Crystal record: Au2NaClBr2 (P3m1)

This crystal was built from Ag2CuClBr2 (P3m1; itself made from AgBr by substitution) by replacing Ag by Li, then replacing Li by Au, then replacing Cu by Na.

How was it computed?
PBE+D3(BJ): plane-wave DFT (Quantum ESPRESSO), gave the structure
r2SCAN+D4: meta-GGA DFT (VASP), at the PBE+D3(BJ) geometry

Computing times, on virtual CPUs of a shared server
Method | k-points | One run
PBE+D3(BJ) (Quantum ESPRESSO) | 11×11×4 | 88 s on 6 CPUs
r2SCAN+D4 (VASP) | 11×11×4 | not given
One run is the wall time to compute the 6-atom cell from scratch, at fixed geometry with those k-points, plus any analysis of its bands, orbitals and charges, which differs between methods.

The cell's proportions changed by 24% as it relaxed. A machine-learned potential finds that this structure, once disturbed, distorts and gains at least 172 meV per atom. The formation energy's elemental references include the Br2 molecule.

Where are the atoms?
The crystal is trigonal (P3m1). Its primitive cell in fractional coordinates:
a, b, c = 4.146, 4.146, 9.287 Å; α, β, γ = 90°, 90°, 120°
Cl 0.3333 0.6667 0.833
Na 0 0 0.9819
Br 0 0 0.5095
Br 0.6667 0.3333 0.1729
Au 0.6667 0.3333 0.6657
Au 0.3333 0.6667 0.337

Na has 3 Br at 2.98 and 3 Cl at 2.76 Å.

What does the calculation predict?
Property | Method and value
Band gap (eV) | PBE+D3(BJ) gives 0.00, r2SCAN+D4 gives 0.29
Formation energy (eV/atom) | PBE+D3(BJ) gives −0.530
Volume per atom (Å³) | PBE+D3(BJ) gives 23.04

It has no band gap in PBE+D3(BJ).